Relaxed structures: Sr14CaMg

One point defect at a time was put into Sr14CaMg: Sr vacancy (site 2 of 5); Sr vacancy (site 5 of 5); H interstitial. The perfect cell has 32 atoms. Its lattice was held, and the atoms relaxed.

Sr14CaMg (P4/mmm), relaxed in r2SCAN:
{"group": "P4/mmm", "cell": {"a": 8.548, "c": 11.634}, "sites": [["Ca", "1b", 0, 0, 0.5], ["Mg", "1d", 0.5, 0.5, 0.5], ["Sr", "1a", 0, 0, 0], ["Sr", "1c", 0.5, 0.5, 0], ["Sr", "2e", 0, 0.5, 0.5], ["Sr", "2f", 0, 0.5, 0], ["Sr", "8r", 0.2546, 0.2546, 0.2645]]}

Sr14CaMg (P4/mmm), relaxed in PBEsol:
{"group": "P4/mmm", "cell": {"a": 8.293, "c": 11.401}, "sites": [["Ca", "1b", 0, 0, 0.5], ["Mg", "1d", 0.5, 0.5, 0.5], ["Sr", "1a", 0, 0, 0], ["Sr", "1c", 0.5, 0.5, 0], ["Sr", "2e", 0, 0.5, 0.5], ["Sr", "2f", 0, 0.5, 0], ["Sr", "8r", 0.254, 0.254, 0.2629]]}

A neutral Sr vacancy (site 2 of 5) in Sr14CaMg (P4/mmm), 32-atom cell, relaxed in r2SCAN:
{"group": "I4/mmm", "cell": {"a": 12.089, "c": 23.267}, "sites": [["Ca", "4d", 0, 0.5, 0.25], ["Mg", "4e", 0, 0, 0.2498], ["Sr", "2b", 0, 0, 0.5], ["Sr", "4c", 0, 0.5, 0], ["Sr", "8f", 0.25, 0.25, 0.25], ["Sr", "8h", 0.2472, 0.2472, 0], ["Sr", "16n", 0, 0.244, 0.1322], ["Sr", "16n", 0, 0.247, 0.3687]]}

A neutral Sr vacancy (site 2 of 5) in Sr14CaMg (P4/mmm), 32-atom cell, relaxed in PBEsol:
{"group": "I4/mmm", "cell": {"a": 11.728, "c": 22.801}, "sites": [["Ca", "4d", 0, 0.5, 0.25], ["Mg", "4e", 0, 0, 0.2499], ["Sr", "2b", 0, 0, 0.5], ["Sr", "4c", 0, 0.5, 0], ["Sr", "8f", 0.25, 0.25, 0.25], ["Sr", "8h", 0.246, 0.246, 0], ["Sr", "16n", 0, 0.2444, 0.1312], ["Sr", "16n", 0, 0.2476, 0.3694]]}

A neutral Sr vacancy (site 5 of 5) in Sr14CaMg (P4/mmm), 32-atom cell, relaxed in r2SCAN:
31
Lattice="-8.548 8.548 0 -8.548 -8.548 0 8.548 0 11.6335" pbc="T T T"
Sr -4.235 -0.039 0.014
Sr -8.587 4.313 0.014
Sr -8.502 -4.332 0.066
Sr -12.769 -4.221 0.089
Sr -8.618 -0.07 0.087
Sr -12.88 0.046 0.066
Sr -6.299 -2.194 3.02
Sr -10.742 2.249 3.02
Sr -6.388 2.16 3.022
Sr -2.159 -2.159 3.093
Sr -2.203 2.158 3.145
Sr -6.39 6.345 3.145
Sr -10.755 -2.207 3.319
Sr -4.565 -8.004 5.63
Sr -8.004 -4.565 5.63
Ca -8.52 0.028 5.742
Sr -0.06 -4.305 5.824
Sr -4.305 -0.06 5.824
Mg -4.448 4.1 5.766
Ca -0.076 -0.076 5.881
Mg -4.104 -4.104 5.953
Sr -2.201 6.347 8.201
Sr 2.213 -2.152 8.48
Sr -6.386 2.162 8.533
Sr -2.152 2.213 8.48
Sr -2.202 -6.398 8.575
Sr -6.398 -2.202 8.575
Sr -2.163 -2.163 8.642
Sr 2.13 2.13 8.834
Sr -4.236 4.312 11.533
Sr -0.032 8.516 11.612

A neutral Sr vacancy (site 5 of 5) in Sr14CaMg (P4/mmm), 32-atom cell, relaxed in PBEsol:
31
Lattice="-8.2932 8.2932 0 -8.2932 -8.2932 0 8.2932 0 11.4005" pbc="T T T"
Sr -4.122 -0.029 0.005
Sr -8.322 4.171 0.005
Sr -8.244 -4.204 0.068
Sr -12.398 -4.105 0.078
Sr -8.348 -0.055 0.077
Sr -12.497 0.049 0.068
Sr -6.117 -2.143 2.954
Sr -2.089 -2.089 2.986
Sr -6.203 2.091 2.963
Sr -2.116 2.082 3.04
Sr -10.437 2.176 2.954
Sr -6.212 6.177 3.04
Sr -10.421 -2.128 3.188
Sr -4.392 -7.859 5.548
Sr -7.859 -4.392 5.548
Ca -8.276 0.017 5.638
Mg -4.273 4.02 5.648
Sr -0.051 -4.162 5.7
Sr -4.162 -0.051 5.7
Ca -0.073 -0.073 5.749
Mg -3.996 -3.996 5.831
Sr -2.125 6.168 8.119
Sr 2.125 -2.088 8.346
Sr -2.088 2.125 8.346
Sr -2.121 -6.204 8.421
Sr -6.204 -2.121 8.421
Sr -6.198 2.095 8.373
Sr -2.095 -2.095 8.491
Sr 2.072 2.072 8.622
Sr -4.115 4.179 11.312
Sr -0.028 8.265 11.376

A neutral H interstitial in Sr14CaMg (P4/mmm), 32-atom cell, relaxed in r2SCAN:
33
Lattice="-8.548 8.548 0 -8.548 -8.548 0 8.548 0 11.6335" pbc="T T T"
Sr -12.79 -4.279 0.009
Sr -12.824 -0.009 0.036
Sr -8.547 -0.004 0.042
Sr -4.276 -0.001 0.036
Sr 0.001 -0.006 0.042
Sr -8.571 4.269 0.031
Sr -6.37 -6.38 3.143
Sr -10.696 -2.19 3.088
Sr -6.37 -2.178 3.143
Sr -2.213 -2.179 3.103
Sr -10.761 2.169 3.103
Sr -6.37 2.175 3.078
Sr -2.148 2.181 3.088
Sr -6.37 6.363 3.078
Sr -8.552 4.269 5.814
Mg -4.28 -4.279 5.866
Ca -8.547 0.017 5.853
Ca 0.001 -0.026 5.853
Sr -4.286 0.076 5.866
Mg -4.255 4.269 5.869
Sr -0.014 4.269 5.872
Sr -4.286 8.462 5.866
Sr -2.186 -6.375 8.564
Sr -6.372 -2.165 8.592
Sr -2.186 -2.183 8.564
Sr -2.158 2.166 8.601
Sr 2.176 2.155 8.592
Sr -2.158 6.373 8.601
Sr 2.167 -2.295 8.677
Sr -6.381 2.285 8.677
H 2.16 -4.279 10.128
Sr 0.141 -4.279 11.563
Sr 4.144 -4.279 11.581

A neutral H interstitial in Sr14CaMg (P4/mmm), 32-atom cell, relaxed in PBEsol:
33
Lattice="-8.2932 8.2932 0 -8.2932 -8.2932 0 8.2932 0 11.4005" pbc="T T T"
Sr -12.414 -4.151 0.015
Sr -12.441 -0.01 0.036
Sr -8.296 -0.001 0.039
Sr -4.148 0.001 0.036
Sr -0.003 -0.008 0.039
Sr -8.309 4.142 0.03
Sr -6.188 -6.196 3.049
Sr -10.38 -2.118 3.016
Sr -6.188 -2.107 3.049
Sr -2.133 -2.11 3.023
Sr -10.426 2.1 3.023
Sr -6.187 2.104 3.005
Sr -2.087 2.109 3.016
Sr -6.187 6.18 3.005
Mg -4.147 -4.151 5.746
Sr -0.007 -4.151 5.708
Ca -8.295 0.012 5.732
Sr -4.157 0.048 5.742
Ca -0.001 -0.021 5.732
Sr -0.003 4.142 5.745
Sr -4.157 8.236 5.742
Mg -4.13 4.142 5.756
Sr -2.116 -6.193 8.418
Sr -6.188 -2.099 8.438
Sr -2.116 -2.11 8.418
Sr -2.091 2.097 8.44
Sr 2.105 2.09 8.438
Sr -2.091 6.187 8.44
Sr 2.101 -2.204 8.51
Sr -6.193 2.195 8.51
H 2.093 -4.151 9.934
Sr 0.121 -4.151 11.345
Sr 4.041 -4.151 11.357
